Relaxed structures: BaF2

Films of BaF2 with (111) faces were cut to different thicknesses. Each has the bulk's composition, and bare surfaces. The in-plane lattice was held at the bulk's, and all atoms relaxed.

The (111) surface of BaF2 (Fm-3m), 3.6 Å film, relaxed in PBE (GPAW):
3
Lattice="4.4328 0 0 -2.2164 3.8389 0 0 0 14.8106" pbc="T T F"
F 0 0 6.542
Ba 2.216 1.28 7.405
F 0 2.559 8.269

The (111) surface of BaF2 (Fm-3m), 10.9 Å film, relaxed in PBE (GPAW):
9
Lattice="4.4328 0 0 -2.2164 3.8389 0 0 0 22.0528" pbc="T T F"
F 0 0 6.576
Ba 2.216 1.28 7.411
F 0 2.559 8.336
F 2.216 1.28 10.094
Ba 0 2.559 11.026
F 0 0 11.959
F 0 2.559 13.717
Ba 0 0 14.642
F 2.216 1.28 15.476

The (111) surface of BaF2 (Fm-3m), 14.5 Å film, relaxed in PBE (GPAW):
12
Lattice="4.4328 0 0 -2.2164 3.8389 0 0 0 25.674" pbc="T T F"
F 0 0 6.602
Ba 2.216 1.28 7.422
F 0 2.559 8.342
F 2.216 1.28 10.096
Ba 0 2.559 11.022
F 0 0 11.925
F 0 2.559 13.749
Ba 0 0 14.652
F 2.216 1.28 15.578
F 0 0 17.332
Ba 2.216 1.28 18.252
F 0 2.559 19.072
